Relaxed structures: CuO

In CuO, every O atom was replaced by S or Se. Each began in the structure of CuO, and the atoms and the lattice relaxed within its symmetry.

CuO (R3m), relaxed in PBEsol+D3(BJ) (Quantum ESPRESSO):
{"group": "R3m", "cell": {"a": 3.066, "c": 23.807}, "sites": [["Cu", "3a", 0, 0, 0.0019], ["Cu", "3a", 0, 0, 0.2246], ["Cu", "3a", 0, 0, 0.4468], ["O", "3a", 0, 0, 0.0814], ["O", "3a", 0, 0, 0.3041], ["O", "3a", 0, 0, 0.5261]]}

CuO (R3m), relaxed in rSCAN (VASP):
{"group": "R3m", "cell": {"a": 3.117, "c": 23.763}, "sites": [["Cu", "3a", 0, 0, 0.5539], ["Cu", "3a", 0, 0, 0.776], ["Cu", "3a", 0, 0, 0.9986], ["O", "3a", 0, 0, 0.4733], ["O", "3a", 0, 0, 0.6954], ["O", "3a", 0, 0, 0.918]]}

CuS (R3m), relaxed in PBEsol (VASP):
{"group": "R3m", "cell": {"a": 3.571, "c": 27.495}, "sites": [["Cu", "3a", 0, 0, 0.0013], ["Cu", "3a", 0, 0, 0.224], ["Cu", "3a", 0, 0, 0.4462], ["S", "3a", 0, 0, 0.0821], ["S", "3a", 0, 0, 0.3045], ["S", "3a", 0, 0, 0.5269]]}

CuSe (R3m), relaxed in r2SCAN (VASP):
{"group": "R3m", "cell": {"a": 3.787, "c": 29.219}, "sites": [["Cu", "3a", 0, 0, 0.5537], ["Cu", "3a", 0, 0, 0.776], ["Cu", "3a", 0, 0, 0.9986], ["Se", "3a", 0, 0, 0.4732], ["Se", "3a", 0, 0, 0.6956], ["Se", "3a", 0, 0, 0.918]]}

CuSe (R3m), relaxed in PBEsol (VASP):
{"group": "R3m", "cell": {"a": 3.748, "c": 29.183}, "sites": [["Cu", "3a", 0, 0, 0.0017], ["Cu", "3a", 0, 0, 0.2243], ["Cu", "3a", 0, 0, 0.4464], ["Se", "3a", 0, 0, 0.0818], ["Se", "3a", 0, 0, 0.3042], ["Se", "3a", 0, 0, 0.5265]]}

CuSe (R3m), relaxed in PBEsol+D3(BJ) (Quantum ESPRESSO):
{"group": "R3m", "cell": {"a": 3.676, "c": 29.064}, "sites": [["Cu", "3a", 0, 0, 0.0021], ["Cu", "3a", 0, 0, 0.2246], ["Cu", "3a", 0, 0, 0.4468], ["Se", "3a", 0, 0, 0.0814], ["Se", "3a", 0, 0, 0.3038], ["Se", "3a", 0, 0, 0.5261]]}

CuSe (R3m), relaxed in rSCAN (VASP):
{"group": "R3m", "cell": {"a": 3.785, "c": 29.208}, "sites": [["Cu", "3a", 0, 0, 0.5538], ["Cu", "3a", 0, 0, 0.776], ["Cu", "3a", 0, 0, 0.9986], ["Se", "3a", 0, 0, 0.4732], ["Se", "3a", 0, 0, 0.6956], ["Se", "3a", 0, 0, 0.918]]}
